Relaxed structures: LiZnP

A uniaxial stress strained LiZnP along [001]. Positive strain is tensile. The atoms and the rest of the lattice relaxed, so that the only stress is the imposed one.

LiZnP (F-43m), relaxed in LDA (SIESTA):
{"group": "F-43m", "cell": {"a": 5.619}, "sites": [["Li", "4c", 0.25, 0.25, 0.25], ["P", "4a", 0, 0, 0], ["Zn", "4d", 0.25, 0.25, 0.75]]}

LiZnP (F-43m), -0.5% uniaxial strain along [001], relaxed in PBEsol (Quantum ESPRESSO) (doubtful):
{"group": "I-4m2", "cell": {"a": 4.007, "c": 5.633}, "sites": [["Li", "2c", 0, 0.5, 0.25], ["P", "2a", 0, 0, 0], ["Zn", "2d", 0, 0.5, 0.75]]}

LiZnP (F-43m), -0.5% uniaxial strain along [001], relaxed in LDA (SIESTA):
{"group": "I-4m2", "cell": {"a": 3.978, "c": 5.59}, "sites": [["Li", "2d", 0, 0.5, 0.75], ["P", "2a", 0, 0, 0], ["Zn", "2c", 0, 0.5, 0.25]]}

LiZnP (F-43m), +0.5% uniaxial strain along [001], relaxed in PBEsol (Quantum ESPRESSO) (doubtful):
{"group": "I-4m2", "cell": {"a": 3.999, "c": 5.69}, "sites": [["Li", "2c", 0, 0.5, 0.25], ["P", "2a", 0, 0, 0], ["Zn", "2d", 0, 0.5, 0.75]]}

LiZnP (F-43m), +0.5% uniaxial strain along [001], relaxed in LDA (SIESTA):
{"group": "I-4m2", "cell": {"a": 3.968, "c": 5.646}, "sites": [["Li", "2c", 0, 0.5, 0.25], ["P", "2a", 0, 0, 0], ["Zn", "2d", 0, 0.5, 0.75]]}

LiZnP (F-43m), +1% uniaxial strain along [001], relaxed in PBEsol (Quantum ESPRESSO) (doubtful):
{"group": "I-4m2", "cell": {"a": 3.993, "c": 5.718}, "sites": [["Li", "2c", 0, 0.5, 0.25], ["P", "2a", 0, 0, 0], ["Zn", "2d", 0, 0.5, 0.75]]}

LiZnP (F-43m), +1% uniaxial strain along [001], relaxed in PBE (VASP):
{"group": "I-4m2", "cell": {"a": 4.056, "c": 5.806}, "sites": [["Li", "2c", 0, 0.5, 0.25], ["P", "2a", 0, 0, 0], ["Zn", "2d", 0, 0.5, 0.75]]}

LiZnP (F-43m), +1% uniaxial strain along [001], relaxed in LDA (SIESTA):
{"group": "I-4m2", "cell": {"a": 3.963, "c": 5.674}, "sites": [["Li", "2c", 0, 0.5, 0.25], ["P", "2a", 0, 0, 0], ["Zn", "2d", 0, 0.5, 0.75]]}

LiZnP (F-43m), +1% uniaxial strain along [001], other dimensions held, relaxed in PBEsol (Quantum ESPRESSO) (doubtful):
{"group": "I-4m2", "cell": {"a": 4.003, "c": 5.718}, "sites": [["Li", "2c", 0, 0.5, 0.25], ["P", "2a", 0, 0, 0], ["Zn", "2d", 0, 0.5, 0.75]]}

LiZnP (F-43m), +1% uniaxial strain along [001], other dimensions held, relaxed in LDA (SIESTA):
{"group": "I-4m2", "cell": {"a": 3.973, "c": 5.674}, "sites": [["Li", "2c", 0, 0.5, 0.25], ["P", "2a", 0, 0, 0], ["Zn", "2d", 0, 0.5, 0.75]]}
